MgAg2SiOSe3 (Cm)

MgAg2SiOSe3 was derived from MgAg2SiSSe3 (Cm) by replacing S by O.

HSE06: hybrid DFT (VASP), gave the structure
r2SCAN: meta-GGA DFT (VASP), relaxed for itself
OFR2: meta-GGA DFT (VASP), relaxed for itself
PBEsol: plane-wave DFT (VASP), relaxed for itself

Computing times, on virtual CPUs of a shared Intel Xeon server
Method | k-points | One run
HSE06 (VASP) | 3×3×3 | 5.9 min on 8 CPUs
PBEsol (VASP) | 7×7×6 | 3.3 min on 2 CPUs
r2SCAN (VASP) | 7×7×6 | 2.8 min on 4 CPUs
OFR2 (VASP) | 7×7×6 | 3.4 min on 2 CPUs
One run is the wall time to compute the 8-atom cell from scratch, at fixed geometry with those k-points, plus any analysis of its bands, orbitals and charges, which differs between methods. Semilocal runs correct the energies, forces and stresses of HSE06 (VASP) for a coarse k-mesh, and a single run's time leaves them out.

OFR2 is an orbital-free form of r2SCAN, made for metals, which takes the density's Laplacian in place of the kinetic energy density. OFR2 typically makes a semiconductor's gap 1.0 eV too narrow. The HSE06 k-mesh is coarse, which can put its gap about 0.05 eV off. The density of states is a broadened average over interpolated bands, and can be 20% or more from the value at the Fermi level itself.

The crystal is monoclinic (Cm). Its primitive cell in POSCAR format:
MgAg2SiOSe3
1.0
3.7718 -3.9102 0.026
3.7718 3.9102 0.026
-3.6984 0 5.9142
Mg Si O Se Ag
1 1 1 3 2
Direct
0.4363 0.4363 0.4523
0.019 0.019 0.4728
0.1327 0.1327 0.3286
0.6607 0.6607 0.2475
0.872 0.3376 0.6997
0.3376 0.872 0.6997
0.7869 0.2236 0.0104
0.2236 0.7869 0.0104

Property | Method and value
Band gap (eV) | HSE06 gives 1.00, r2SCAN gives 0.39, OFR2 gives 0.16, PBEsol gives 0.00
Formation energy (eV/atom) | HSE06 gives −0.886, r2SCAN gives −0.891, OFR2 gives −0.783, PBEsol gives −0.753
Volume per atom (Å³) | HSE06 gives 21.90, r2SCAN gives 21.46, OFR2 gives 20.96, PBEsol gives 20.97
Density of states at E_F (states/eV per atom) | PBEsol gives 0.05

In HSE06 the conduction edge is mainly Ag s and Se s.